Relaxed structures: Cd2Hg3S5

A uniaxial stress strained Cd2Hg3S5 along [1-100]. Positive strain is tensile. Indices refer to the conventional cell of the ordered crystal (R3m). On the cubic axes of the simpler crystal in which Cd and Hg aren't told apart, [1-100] is of the type <211>. The atoms and the rest of the lattice relaxed, so that the only stress is the imposed one.

Cd2Hg3S5 (R3m), relaxed in HSE06 (VASP):
{"group": "R3m", "cell": {"a": 4.184, "c": 51.184}, "sites": [["Cd", "3a", 0, 0, 0.7997], ["Cd", "3a", 0, 0, 0.9999], ["Hg", "3a", 0, 0, 0.1999], ["Hg", "3a", 0, 0, 0.4001], ["Hg", "3a", 0, 0, 0.6002], ["S", "3a", 0, 0, 0.0499], ["S", "3a", 0, 0, 0.25], ["S", "3a", 0, 0, 0.4502], ["S", "3a", 0, 0, 0.6504], ["S", "3a", 0, 0, 0.8497]]}

Cd2Hg3S5 (R3m), relaxed in SOGGA (VASP):
{"group": "R3m", "cell": {"a": 4.136, "c": 50.492}, "sites": [["Cd", "3a", 0, 0, 0.7997], ["Cd", "3a", 0, 0, 0.9999], ["Hg", "3a", 0, 0, 0.1998], ["Hg", "3a", 0, 0, 0.4001], ["Hg", "3a", 0, 0, 0.6002], ["S", "3a", 0, 0, 0.0499], ["S", "3a", 0, 0, 0.25], ["S", "3a", 0, 0, 0.4503], ["S", "3a", 0, 0, 0.6505], ["S", "3a", 0, 0, 0.8496]]}

Cd2Hg3S5 (R3m), -2.4% uniaxial strain along [1-100], relaxed in HSE06 (VASP):
{"group": "Cm", "cell": {"a": 7.073, "b": 4.235, "c": 17.263, "beta": 96.7}, "sites": [["Cd", "2a", 0.0011, 0, 0.0001], ["Cd", "2a", 0.3008, 0.5, 0.3996], ["Hg", "2a", 0.103, 0.5, 0.8012], ["Hg", "2a", 0.2024, 0, 0.6002], ["Hg", "2a", 0.4028, 0, 0.2009], ["S", "2a", 0.0481, 0, 0.1491], ["S", "2a", 0.148, 0.5, 0.9507], ["S", "2a", 0.2483, 0, 0.7495], ["S", "2a", 0.3478, 0.5, 0.5486], ["S", "2a", 0.4477, 0, 0.3502]]}

Cd2Hg3S5 (R3m), -2.4% uniaxial strain along [1-100], relaxed in PBEsol (VASP):
{"group": "Cm", "cell": {"a": 7.02, "b": 4.206, "c": 17.102, "beta": 96.65}, "sites": [["Cd", "2a", 0.0013, 0, 0.0002], ["Cd", "2a", 0.3005, 0.5, 0.3994], ["Hg", "2a", 0.1032, 0.5, 0.8014], ["Hg", "2a", 0.2023, 0, 0.5999], ["Hg", "2a", 0.403, 0, 0.2008], ["S", "2a", 0.0481, 0, 0.1489], ["S", "2a", 0.1482, 0.5, 0.9512], ["S", "2a", 0.2483, 0, 0.7494], ["S", "2a", 0.3476, 0.5, 0.5482], ["S", "2a", 0.4475, 0, 0.3505]]}

Cd2Hg3S5 (R3m), -2.4% uniaxial strain along [1-100], relaxed in r2SCAN (VASP):
{"group": "Cm", "cell": {"a": 7.078, "b": 4.242, "c": 17.244, "beta": 96.6}, "sites": [["Cd", "2a", 0.1996, 0, 0.6007], ["Cd", "2a", 0.4992, 0.5, 0.9999], ["Hg", "2a", 0.0966, 0.5, 0.7991], ["Hg", "2a", 0.2974, 0.5, 0.4], ["Hg", "2a", 0.3967, 0, 0.1986], ["S", "2a", 0.0526, 0.5, 0.6494], ["S", "2a", 0.1524, 0, 0.4519], ["S", "2a", 0.2518, 0.5, 0.2505], ["S", "2a", 0.3521, 0, 0.0487], ["S", "2a", 0.4518, 0.5, 0.8512]]}

Cd2Hg3S5 (R3m), -2.4% uniaxial strain along [1-100], relaxed in SOGGA (VASP):
{"group": "Cm", "cell": {"a": 6.991, "b": 4.189, "c": 17.03, "beta": 96.62}, "sites": [["Cd", "2a", 0.0011, 0, 0.0002], ["Cd", "2a", 0.3003, 0.5, 0.3995], ["Hg", "2a", 0.1033, 0.5, 0.8013], ["Hg", "2a", 0.2025, 0, 0.6], ["Hg", "2a", 0.4032, 0, 0.2008], ["S", "2a", 0.0482, 0, 0.149], ["S", "2a", 0.148, 0.5, 0.951], ["S", "2a", 0.2483, 0, 0.7494], ["S", "2a", 0.3477, 0.5, 0.5484], ["S", "2a", 0.4473, 0, 0.3504]]}

Cd2Hg3S5 (R3m), -1.2% uniaxial strain along [1-100], relaxed in HSE06 (VASP):
{"group": "Cm", "cell": {"a": 7.16, "b": 4.209, "c": 17.248, "beta": 97.4}, "sites": [["Cd", "2a", 0.0004, 0, 0.9999], ["Cd", "2a", 0.3003, 0.5, 0.3994], ["Hg", "2a", 0.1015, 0.5, 0.8009], ["Hg", "2a", 0.2012, 0, 0.5999], ["Hg", "2a", 0.4014, 0, 0.2006], ["S", "2a", 0.049, 0, 0.1493], ["S", "2a", 0.1492, 0.5, 0.9509], ["S", "2a", 0.2491, 0, 0.7498], ["S", "2a", 0.3488, 0.5, 0.5489], ["S", "2a", 0.449, 0, 0.3505]]}

Cd2Hg3S5 (R3m), -1.2% uniaxial strain along [1-100], relaxed in PBEsol (VASP):
{"group": "Cm", "cell": {"a": 7.106, "b": 4.179, "c": 17.087, "beta": 97.38}, "sites": [["Cd", "2a", 0.1997, 0, 0.6008], ["Cd", "2a", 0.4995, 0.5, 0], ["Hg", "2a", 0.0985, 0.5, 0.7994], ["Hg", "2a", 0.299, 0.5, 0.4004], ["Hg", "2a", 0.3983, 0, 0.1989], ["S", "2a", 0.0509, 0.5, 0.6492], ["S", "2a", 0.1514, 0, 0.4515], ["S", "2a", 0.2509, 0.5, 0.2504], ["S", "2a", 0.3507, 0, 0.0486], ["S", "2a", 0.4511, 0.5, 0.8508]]}

Cd2Hg3S5 (R3m), -1.2% uniaxial strain along [1-100], relaxed in r2SCAN (VASP):
{"group": "Cm", "cell": {"a": 7.165, "b": 4.214, "c": 17.232, "beta": 97.36}, "sites": [["Cd", "2a", 0.0003, 0, 0.9998], ["Cd", "2a", 0.3001, 0.5, 0.3991], ["Hg", "2a", 0.1018, 0.5, 0.8012], ["Hg", "2a", 0.2013, 0, 0.5997], ["Hg", "2a", 0.4017, 0, 0.2006], ["S", "2a", 0.049, 0, 0.1491], ["S", "2a", 0.1492, 0.5, 0.9515], ["S", "2a", 0.249, 0, 0.7497], ["S", "2a", 0.3486, 0.5, 0.5483], ["S", "2a", 0.449, 0, 0.3508]]}

Cd2Hg3S5 (R3m), -1.2% uniaxial strain along [1-100], relaxed in SOGGA (VASP):
{"group": "Cm", "cell": {"a": 7.077, "b": 4.162, "c": 17.015, "beta": 97.37}, "sites": [["Cd", "2a", 0.0004, 0, 0], ["Cd", "2a", 0.3001, 0.5, 0.3992], ["Hg", "2a", 0.1019, 0.5, 0.801], ["Hg", "2a", 0.2012, 0, 0.5996], ["Hg", "2a", 0.4016, 0, 0.2005], ["S", "2a", 0.049, 0, 0.1493], ["S", "2a", 0.1491, 0.5, 0.9513], ["S", "2a", 0.2492, 0, 0.7497], ["S", "2a", 0.3487, 0.5, 0.5487], ["S", "2a", 0.4489, 0, 0.3507]]}

Cd2Hg3S5 (R3m), +1.2% uniaxial strain along [1-100], relaxed in HSE06 (VASP):
{"group": "Cm", "cell": {"a": 7.334, "b": 4.16, "c": 17.212, "beta": 98.67}, "sites": [["Cd", "2a", 0.0007, 0, 0.0006], ["Cd", "2a", 0.201, 0, 0.6011], ["Hg", "2a", 0.1012, 0.5, 0.8], ["Hg", "2a", 0.3013, 0.5, 0.4007], ["Hg", "2a", 0.4011, 0, 0.1997], ["S", "2a", 0.0487, 0.5, 0.649], ["S", "2a", 0.1493, 0, 0.4506], ["S", "2a", 0.2491, 0.5, 0.2497], ["S", "2a", 0.3485, 0, 0.0485], ["S", "2a", 0.4492, 0.5, 0.8501]]}

Cd2Hg3S5 (R3m), +1.2% uniaxial strain along [1-100], relaxed in PBEsol (VASP):
{"group": "Cm", "cell": {"a": 7.279, "b": 4.126, "c": 17.053, "beta": 98.73}, "sites": [["Cd", "2a", 0.0006, 0, 0.0005], ["Cd", "2a", 0.2011, 0, 0.6013], ["Hg", "2a", 0.1013, 0.5, 0.8], ["Hg", "2a", 0.3015, 0.5, 0.401], ["Hg", "2a", 0.4012, 0, 0.1995], ["S", "2a", 0.0486, 0.5, 0.6487], ["S", "2a", 0.1494, 0, 0.451], ["S", "2a", 0.2491, 0.5, 0.2498], ["S", "2a", 0.3481, 0, 0.048], ["S", "2a", 0.4492, 0.5, 0.8502]]}

Cd2Hg3S5 (R3m), +1.2% uniaxial strain along [1-100], relaxed in r2SCAN (VASP):
{"group": "Cm", "cell": {"a": 7.339, "b": 4.161, "c": 17.198, "beta": 98.73}, "sites": [["Cd", "2a", 0.0006, 0, 0.0006], ["Cd", "2a", 0.2008, 0, 0.6014], ["Hg", "2a", 0.1015, 0.5, 0.7999], ["Hg", "2a", 0.3017, 0.5, 0.4009], ["Hg", "2a", 0.4011, 0, 0.1994], ["S", "2a", 0.0483, 0.5, 0.6486], ["S", "2a", 0.1496, 0, 0.4511], ["S", "2a", 0.249, 0.5, 0.2497], ["S", "2a", 0.348, 0, 0.0479], ["S", "2a", 0.4494, 0.5, 0.8504]]}

Cd2Hg3S5 (R3m), +1.2% uniaxial strain along [1-100], relaxed in SOGGA (VASP):
{"group": "Cm", "cell": {"a": 7.249, "b": 4.109, "c": 16.981, "beta": 98.73}, "sites": [["Cd", "2a", 0.0005, 0, 0.0005], ["Cd", "2a", 0.201, 0, 0.6012], ["Hg", "2a", 0.1013, 0.5, 0.8001], ["Hg", "2a", 0.3016, 0.5, 0.401], ["Hg", "2a", 0.4013, 0, 0.1996], ["S", "2a", 0.0485, 0.5, 0.6488], ["S", "2a", 0.1494, 0, 0.4508], ["S", "2a", 0.2492, 0.5, 0.2498], ["S", "2a", 0.3481, 0, 0.0481], ["S", "2a", 0.4491, 0.5, 0.8501]]}

Cd2Hg3S5 (R3m), +2.4% uniaxial strain along [1-100], relaxed in HSE06 (VASP):
{"group": "Cm", "cell": {"a": 7.421, "b": 4.135, "c": 17.191, "beta": 99.26}, "sites": [["Cd", "2a", 0.0014, 0, 0.0008], ["Cd", "2a", 0.2015, 0, 0.6013], ["Hg", "2a", 0.1025, 0.5, 0.8003], ["Hg", "2a", 0.3025, 0.5, 0.401], ["Hg", "2a", 0.4023, 0, 0.1999], ["S", "2a", 0.0475, 0.5, 0.6487], ["S", "2a", 0.1483, 0, 0.4504], ["S", "2a", 0.2482, 0.5, 0.2495], ["S", "2a", 0.3475, 0, 0.0482], ["S", "2a", 0.4484, 0.5, 0.8499]]}

Cd2Hg3S5 (R3m), +2.4% uniaxial strain along [1-100], relaxed in PBEsol (VASP):
{"group": "Cm", "cell": {"a": 7.365, "b": 4.101, "c": 17.032, "beta": 99.36}, "sites": [["Cd", "2a", 0.0013, 0, 0.0007], ["Cd", "2a", 0.2017, 0, 0.6015], ["Hg", "2a", 0.1026, 0.5, 0.8003], ["Hg", "2a", 0.3027, 0.5, 0.4014], ["Hg", "2a", 0.4023, 0, 0.1998], ["S", "2a", 0.0474, 0.5, 0.6484], ["S", "2a", 0.1484, 0, 0.4507], ["S", "2a", 0.2481, 0.5, 0.2496], ["S", "2a", 0.3471, 0, 0.0477], ["S", "2a", 0.4484, 0.5, 0.85]]}

Cd2Hg3S5 (R3m), +2.4% uniaxial strain along [1-100], relaxed in r2SCAN (VASP):
{"group": "Cm", "cell": {"a": 7.426, "b": 4.135, "c": 17.175, "beta": 99.35}, "sites": [["Cd", "2a", 0.2987, 0.5, 0.3984], ["Cd", "2a", 0.4988, 0.5, 0.9991], ["Hg", "2a", 0.0975, 0.5, 0.8002], ["Hg", "2a", 0.1969, 0, 0.5987], ["Hg", "2a", 0.397, 0, 0.1997], ["S", "2a", 0.0515, 0, 0.1499], ["S", "2a", 0.1532, 0.5, 0.9524], ["S", "2a", 0.252, 0, 0.7506], ["S", "2a", 0.3514, 0.5, 0.5492], ["S", "2a", 0.4531, 0, 0.3517]]}

Cd2Hg3S5 (R3m), +2.4% uniaxial strain along [1-100], relaxed in SOGGA (VASP):
{"group": "Cm", "cell": {"a": 7.335, "b": 4.084, "c": 16.959, "beta": 99.35}, "sites": [["Cd", "2a", 0.0013, 0, 0.0008], ["Cd", "2a", 0.2015, 0, 0.6015], ["Hg", "2a", 0.1028, 0.5, 0.8004], ["Hg", "2a", 0.3029, 0.5, 0.4014], ["Hg", "2a", 0.4027, 0, 0.1999], ["S", "2a", 0.0472, 0.5, 0.6484], ["S", "2a", 0.1484, 0, 0.4505], ["S", "2a", 0.2482, 0.5, 0.2495], ["S", "2a", 0.3469, 0, 0.0478], ["S", "2a", 0.4483, 0.5, 0.8498]]}

Cd2Hg3S5 (R3m), +2.4% uniaxial strain along [1-100], other dimensions held, relaxed in HSE06 (VASP):
{"group": "Cm", "cell": {"a": 7.421, "b": 4.184, "c": 17.24, "beta": 98.25}, "sites": [["Cd", "2a", 0.2985, 0.5, 0.3987], ["Cd", "2a", 0.4986, 0.5, 0.9992], ["Hg", "2a", 0.0977, 0.5, 0.8001], ["Hg", "2a", 0.1978, 0, 0.599], ["Hg", "2a", 0.3978, 0, 0.1998], ["S", "2a", 0.0516, 0, 0.1501], ["S", "2a", 0.1524, 0.5, 0.9517], ["S", "2a", 0.2517, 0, 0.7505], ["S", "2a", 0.3517, 0.5, 0.5497], ["S", "2a", 0.4523, 0, 0.3513]]}

Cd2Hg3S5 (R3m), +2.4% uniaxial strain along [1-100], other dimensions held, relaxed in PBEsol (VASP):
{"group": "Cm", "cell": {"a": 7.365, "b": 4.152, "c": 17.079, "beta": 98.26}, "sites": [["Cd", "2a", 0.2981, 0.5, 0.3985], ["Cd", "2a", 0.4987, 0.5, 0.9993], ["Hg", "2a", 0.0977, 0.5, 0.8002], ["Hg", "2a", 0.1976, 0, 0.5987], ["Hg", "2a", 0.3976, 0, 0.1997], ["S", "2a", 0.0517, 0, 0.15], ["S", "2a", 0.1529, 0.5, 0.9522], ["S", "2a", 0.2518, 0, 0.7504], ["S", "2a", 0.3517, 0.5, 0.5493], ["S", "2a", 0.4523, 0, 0.3516]]}

Cd2Hg3S5 (R3m), +2.4% uniaxial strain along [1-100], other dimensions held, relaxed in r2SCAN (VASP):
{"group": "Cm", "cell": {"a": 7.426, "b": 4.187, "c": 17.224, "beta": 98.26}, "sites": [["Cd", "2a", 0.001, 0, 0.0009], ["Cd", "2a", 0.2013, 0, 0.6016], ["Hg", "2a", 0.1028, 0.5, 0.8002], ["Hg", "2a", 0.3031, 0.5, 0.4012], ["Hg", "2a", 0.4025, 0, 0.1998], ["S", "2a", 0.0471, 0.5, 0.6483], ["S", "2a", 0.1487, 0, 0.4508], ["S", "2a", 0.2482, 0.5, 0.2495], ["S", "2a", 0.3468, 0, 0.0476], ["S", "2a", 0.4485, 0.5, 0.8501]]}

Cd2Hg3S5 (R3m), +2.4% uniaxial strain along [1-100], other dimensions held, relaxed in SOGGA (VASP):
{"group": "Cm", "cell": {"a": 7.335, "b": 4.135, "c": 17.007, "beta": 98.27}, "sites": [["Cd", "2a", 0.2983, 0.5, 0.3986], ["Cd", "2a", 0.4988, 0.5, 0.9993], ["Hg", "2a", 0.0974, 0.5, 0.8001], ["Hg", "2a", 0.1974, 0, 0.5987], ["Hg", "2a", 0.3975, 0, 0.1996], ["S", "2a", 0.0518, 0, 0.1502], ["S", "2a", 0.153, 0.5, 0.9521], ["S", "2a", 0.2517, 0, 0.7505], ["S", "2a", 0.3517, 0.5, 0.5495], ["S", "2a", 0.4525, 0, 0.3515]]}
